MgGeZnO3 (P3m1)

This crystal was built from MgCdZnO3 (P3m1; itself made from ZnO by substitution) by replacing Cd by Ge.

Method
Structure relaxed by PBEsol in a DFT program. Also run on that structure: the hybrid HSE03. Relaxed separately: the machine-learned potential MACE-MPA-0.

Computing times, on virtual CPUs of a shared Intel Xeon (Granite Rapids) server
Method | k-points | One run
PBEsol | 13×13×5 | 31 s on 1 CPU
HSE03 | 7×7×3 | 1.8 min on 2 CPUs
MACE-MPA-0 | n/a | under 1 s on 1 CPU
One run is the wall time to compute the 6-atom cell from scratch, at fixed geometry with those k-points, plus any analysis of its bands, orbitals and charges, which differs between methods.

A machine-learned potential finds that this structure, once disturbed, distorts and gains at least 85 meV per atom. The HSE03 k-mesh misses a band edge, which was reached by a step of 0.31 eV along the PBEsol bands.

Properties
Property | PBEsol | HSE03 | MACE-MPA-0
Band gap (eV) | 0.56 | 1.15 | n/a
Formation energy (eV/atom) | −1.544 | n/a | −1.695
Volume per atom (Å³) | 13.10 | n/a | 13.57
Highest TO phonon at Γ (cm⁻¹) | 539 | n/a | 561

In PBEsol the gap is indirect.

Stability
At 0 K, PBEsol finds it unstable, with imaginary vibration at the zone centre (down to 29i cm⁻¹).

Structure
{"space_group": "P3m1 (No. 156)", "abc_angstrom": [3.244, 3.244, 8.624], "angles": [90, 90, 120], "sites": [["O", "1c", 0.6667, 0.3333, 0.9162], ["O", "1b", 0.3333, 0.6667, 0.6168], ["O", "1a", 0, 0, 0.2176], ["Mg", "1c", 0.6667, 0.3333, 0.6807], ["Zn", "1a", 0, 0, 0.9825], ["Ge", "1b", 0.3333, 0.6667, 0.3361]]}

Mg has 4 O at 1.95 to 2.03 Å; Zn has 4 O at 1.96 to 2.03 Å; Ge has 4 O at 2.13 to 2.42 Å.